Relaxed structures: MgZnO2

Superlattices of MgZnO2 and CdZnO2 were built with (001) interfaces. Each has n planes of Mg and then n of Cd, and n was varied. Each stands free: its atoms and lattice relaxed, so the two kinds of layer share one in-plane lattice. The two pure crystals are given unstrained, in the same structure.

MgCdZn2O4 (P-4m2), 2 + 2 superlattice, relaxed in LDA (VASP):
{"group": "P-4m2", "cell": {"a": 3.269, "c": 18.572}, "sites": [["Cd", "2e", 0, 0, 0.1341], ["Mg", "2e", 0, 0, 0.384], ["O", "2g", 0, 0.5, 0.0577], ["O", "2g", 0, 0.5, 0.3266], ["O", "2g", 0, 0.5, 0.5584], ["O", "2g", 0, 0.5, 0.7896], ["Zn", "1b", 0.5, 0.5, 0], ["Zn", "1c", 0.5, 0.5, 0.5], ["Zn", "2f", 0.5, 0.5, 0.2684]]}

CdZnO2 (P-4m2), relaxed in LDA (VASP):
{"group": "P-4m2", "cell": {"a": 3.321, "c": 4.863}, "sites": [["Cd", "1a", 0, 0, 0], ["O", "2g", 0, 0.5, 0.7141], ["Zn", "1c", 0.5, 0.5, 0.5]]}
